Relaxed structures: MgY2Se4

The Mg and Y atoms of MgY2Se4 were arranged in different patterns on the sites that they share. All patterns used one cell of 14 atoms with 6 of these sites, and the atoms and the lattice relaxed.

MgY2Se4 (C2), relaxed in PBEsol (Quantum ESPRESSO):
{"group": "C2", "cell": {"a": 8.402, "b": 12.649, "c": 5.94, "beta": 134.99}, "sites": [["Mg", "2a", 0, 0, 0], ["Se", "4c", 0.2272, 0.1268, 0.9728], ["Se", "4c", 0.2456, 0.3732, 0.5184], ["Y", "2a", 0, 0.5, 0], ["Y", "2b", 0, 0.75, 0.5]]}

MgY2Se4 (C2), relaxed in r2SCAN (VASP):
{"group": "C2", "cell": {"a": 8.543, "b": 12.781, "c": 6.032, "beta": 134.91}, "sites": [["Mg", "2a", 0, 0.9999, 0], ["Se", "4c", 0.2331, 0.8765, 0.9863], ["Se", "4c", 0.2465, 0.1235, 0.4791], ["Y", "2a", 0, 0.5002, 0], ["Y", "2b", 0, 0.25, 0.5]]}

MgY2Se4 (Ama2), relaxed in PBEsol (Quantum ESPRESSO) (doubtful):
{"group": "Ama2", "cell": {"a": 8.468, "b": 8.286, "c": 12.706}, "sites": [["Mg", "4a", 0, 0, 0.9995], ["Se", "4b", 0.25, 0.0217, 0.6374], ["Se", "4b", 0.25, 0.4944, 0.6143], ["Se", "8c", 0.0135, 0.2472, 0.8722], ["Y", "4a", 0, 0, 0.5037], ["Y", "4b", 0.25, 0.2402, 0.2508]]}

MgY2Se4 (Ama2), relaxed in r2SCAN (VASP):
{"group": "Ama2", "cell": {"a": 8.594, "b": 8.447, "c": 12.823}, "sites": [["Mg", "4a", 0, 0, 0.9989], ["Se", "4b", 0.25, 0.0003, 0.1104], ["Se", "4b", 0.25, 0.0149, 0.6359], ["Se", "8c", 0.0068, 0.2467, 0.8754], ["Y", "4a", 0, 0, 0.5039], ["Y", "4b", 0.25, 0.2383, 0.2502]]}

MgY2Se4 (Aem2), relaxed in PBEsol (Quantum ESPRESSO):
{"group": "Aem2", "cell": {"a": 8.291, "b": 8.471, "c": 12.572}, "sites": [["Mg", "4a", 0, 0, 0.4978], ["Se", "4c", 0.0332, 0.25, 0.8844], ["Se", "4c", 0.4951, 0.25, 0.3633], ["Se", "8d", 0.2424, 0.0162, 0.6289], ["Y", "4b", 0.5, 0, 0.4991], ["Y", "4c", 0.2148, 0.25, 0.2476]]}

MgY2Se4 (Aem2), relaxed in r2SCAN (VASP):
{"group": "Aem2", "cell": {"a": 8.472, "b": 8.601, "c": 12.719}, "sites": [["Mg", "4a", 0, 0, 0.4981], ["Se", "4c", 0.0193, 0.25, 0.8878], ["Se", "4c", 0.4951, 0.25, 0.366], ["Se", "8d", 0.2415, 0.0088, 0.625], ["Y", "4b", 0.5, 0, 0.4995], ["Y", "4c", 0.2199, 0.25, 0.2486]]}
